Relaxed structures: BaAg

Films of BaAg with (010) faces were cut to different thicknesses. Each has the bulk's composition, and bare surfaces. The in-plane lattice was held at the bulk's, and all atoms relaxed.

BaAg (Pnma), relaxed in r2SCAN (VASP):
{"group": "Pnma", "cell": {"a": 8.738, "b": 4.971, "c": 6.64}, "sites": [["Ag", "4c", 0.0331, 0.25, 0.613], ["Ba", "4c", 0.1811, 0.25, 0.1308]]}

BaAg (Pnma), relaxed in PBEsol (Quantum ESPRESSO):
{"group": "Pnma", "cell": {"a": 8.57, "b": 4.874, "c": 6.528}, "sites": [["Ag", "4c", 0.0332, 0.25, 0.6126], ["Ba", "4c", 0.1796, 0.25, 0.1289]]}

The (010) surface of BaAg (Pnma), 4.9 Å film, relaxed in r2SCAN (VASP):
8
Lattice="6.6434 0 0 0 8.7353 0 0 0 15.4349" pbc="T T F"
Ba 4.089 2.744 6.353
Ba 5.876 7.111 6.353
Ag 0.912 4.012 6.76
Ag 2.41 8.38 6.76
Ag 4.234 0.356 8.675
Ag 5.731 4.723 8.675
Ba 0.767 1.624 9.082
Ba 2.555 5.992 9.082

The (010) surface of BaAg (Pnma), 4.9 Å film, relaxed in PBEsol (Quantum ESPRESSO):
8
Lattice="6.5277 0 0 0 8.5709 0 0 0 15.4349" pbc="T T F"
Ba 4.06 2.699 6.387
Ba 5.732 6.985 6.387
Ag 0.911 3.941 6.754
Ag 2.353 8.227 6.754
Ag 4.175 0.344 8.68
Ag 5.617 4.63 8.68
Ba 0.796 1.586 9.048
Ba 2.468 5.872 9.048

The (010) surface of BaAg (Pnma), 7.3 Å film, relaxed in r2SCAN (VASP):
12
Lattice="6.6434 0 0 0 8.7353 0 0 0 17.8698" pbc="T T F"
Ba 4.068 2.787 6.402
Ba 5.897 7.155 6.402
Ag 0.715 4.049 6.696
Ag 2.606 8.417 6.696
Ag 4.252 0.352 8.935
Ba 0.842 1.586 8.935
Ag 5.713 4.72 8.935
Ba 2.48 5.953 8.935
Ag 0.715 4.049 11.174
Ag 2.606 8.417 11.174
Ba 4.068 2.787 11.468
Ba 5.897 7.155 11.468

The (010) surface of BaAg (Pnma), 7.3 Å film, relaxed in PBEsol (Quantum ESPRESSO):
12
Lattice="6.5277 0 0 0 8.5709 0 0 0 17.8698" pbc="T T F"
Ba 4.026 2.741 6.469
Ba 5.766 7.026 6.469
Ag 0.732 3.972 6.71
Ag 2.532 8.258 6.71
Ag 4.174 0.343 8.935
Ba 0.846 1.547 8.935
Ag 5.618 4.629 8.935
Ba 2.418 5.832 8.935
Ag 0.732 3.972 11.16
Ag 2.532 8.258 11.16
Ba 4.026 2.741 11.401
Ba 5.766 7.026 11.401

The (010) surface of BaAg (Pnma), 9.7 Å film, relaxed in r2SCAN (VASP):
16
Lattice="6.6434 0 0 0 8.7353 0 0 0 20.3047" pbc="T T F"
Ba 4.111 2.733 6.353
Ba 5.854 7.1 6.353
Ag 0.792 4.011 6.643
Ag 2.53 8.378 6.643
Ag 4.151 0.305 8.842
Ag 5.814 4.673 8.842
Ba 0.835 1.574 8.955
Ba 2.486 5.941 8.955
Ba 4.157 2.794 11.35
Ba 5.808 7.162 11.35
Ag 0.83 4.062 11.463
Ag 2.492 8.43 11.463
Ag 4.114 0.357 13.662
Ag 5.851 4.725 13.662
Ba 0.79 1.635 13.951
Ba 2.532 6.003 13.951

The (010) surface of BaAg (Pnma), 9.7 Å film, relaxed in PBEsol (Quantum ESPRESSO):
16
Lattice="6.5277 0 0 0 8.5709 0 0 0 20.3047" pbc="T T F"
Ba 4.065 2.678 6.45
Ba 5.726 6.964 6.45
Ag 0.804 3.925 6.689
Ag 2.46 8.21 6.689
Ag 4.061 0.292 8.888
Ag 5.73 4.577 8.888
Ba 0.822 1.524 8.974
Ba 2.442 5.81 8.974
Ba 4.086 2.761 11.331
Ba 5.706 7.047 11.331
Ag 0.798 3.994 11.417
Ag 2.466 8.279 11.417
Ag 4.068 0.361 13.616
Ag 5.723 4.646 13.616
Ba 0.801 1.607 13.854
Ba 2.463 5.892 13.854
